MgHg4O5 (I4/m)

This crystal was derived from MgCd4O5 (I4/m) by replacing Cd by Hg.

Method
r2SCAN: meta-GGA DFT (our DFT code), gave the structure
SevenNet-l3i5: machine-learned potential, relaxed for itself

Computing times, on virtual CPUs of a shared Intel Xeon server
Method | k-points | One run
r2SCAN (our DFT code) | 8×8×8 | 3.2 min on 1 CPU
r2SCAN (our DFT code, second run) | 8×8×8 | 2.1 min on 1 CPU
HSE06 (VASP) | 5×5×5 | not given
SevenNet-l3i5 | n/a | 1.4 s on 1 CPU
One run is the wall time to compute the 10-atom cell from scratch, at fixed geometry with those k-points, plus any analysis of its bands, orbitals and charges, which differs between methods.

A machine-learned potential finds that this structure, once disturbed, distorts and gains at least 56 meV per atom. The density of states is a broadened average over interpolated bands, and can be 20% or more from the value at the Fermi level itself.

Properties
Property | r2SCAN | SevenNet-l3i5
Formation energy (eV/atom) | −0.747 | −0.633
Volume per atom (Å³) | 13.69 | 14.47
Bulk modulus (GPa) | n/a | 84
Density of states at E_F (states/eV per atom) | 0.30 | n/a
Highest phonon at Γ (cm⁻¹) | 395 | 424

It has no band gap in r2SCAN, and the states at the Fermi level are mainly O p and Hg d. The hybrid HSE06 in our DFT code has no result, as it relaxes the crystal to another structure.

Stability
At 0 K, r2SCAN finds no imaginary vibration at the zone centre, though PBEsol in our DFT code finds it unstable against strain.

Structure
The crystal is tetragonal (I4/m). Its primitive cell in JSON:
{"lattice_angstrom": [[-2.2533, 3.8969, -3.8969], [-2.2533, -3.8969, 3.8969], [2.2533, 3.8969, 3.8969]], "species": ["O", "O", "O", "O", "O", "Mg", "Hg", "Hg", "Hg", "Hg"], "fractional": [[0.5, 0.5, 0.0], [0.0523, 0.7324, 0.7846], [0.9477, 0.2676, 0.2154], [0.2676, 0.0523, 0.3199], [0.7324, 0.9477, 0.6801], [0.0, 0.0, 0.0], [0.209, 0.3983, 0.6073], [0.791, 0.6017, 0.3927], [0.6017, 0.209, 0.8106], [0.3983, 0.791, 0.1894]]}